Relaxed structures: ErAgTe2

Films of ErAgTe2 were cut with (001), (100) or (101) faces. Each has the bulk's composition, and bare surfaces. The in-plane lattice was held at the bulk's, and all atoms relaxed.

The (001) surface of ErAgTe2 (P-421m), 9.4 Å film, spin-polarized, relaxed in PBEsol (VASP):
16
Lattice="6.9035 0 0 0 6.9035 0 0 0 20.455" pbc="T T F"
Te 2 1.452 6.449
Te 4.904 5.452 6.449
Er 0 3.452 7.26
Ag 0 0 7.851
Ag 3.452 3.452 7.851
Er 3.452 0 8.635
Te 5.476 2.024 9.366
Te 1.428 4.88 9.366
Te 2.024 1.428 11.089
Te 4.88 5.476 11.089
Er 0 3.452 11.82
Ag 0 0 12.604
Ag 3.452 3.452 12.604
Er 3.452 0 13.195
Te 5.452 2 14.006
Te 1.452 4.904 14.006
